Relaxed structures: InAuO

Hydrostatic pressure was applied to InAuO. The atoms and the lattice relaxed at each pressure.

InAuO (Cmme), at 1.5 GPa, relaxed in PBE:
{"group": "Cmme", "cell": {"a": 6.339, "b": 8.493, "c": 4.626}, "sites": [["Au", "4f", 0.25, 0.25, 0.5], ["In", "4c", 0, 0, 0], ["O", "4g", 0, 0.25, 0.7741]]}

InAuO (Cmme), at 3 GPa, relaxed in PBE:
{"group": "Cmme", "cell": {"a": 6.275, "b": 8.553, "c": 4.459}, "sites": [["Au", "4f", 0.25, 0.25, 0.5], ["In", "4c", 0, 0, 0], ["O", "4g", 0, 0.25, 0.7885]]}

InAuO (Cmme), at 6 GPa, relaxed in PBE:
{"group": "Cmme", "cell": {"a": 6.225, "b": 8.63, "c": 4.179}, "sites": [["Au", "4f", 0.25, 0.25, 0.5], ["In", "4c", 0, 0, 0], ["O", "4g", 0, 0.25, 0.8111]]}
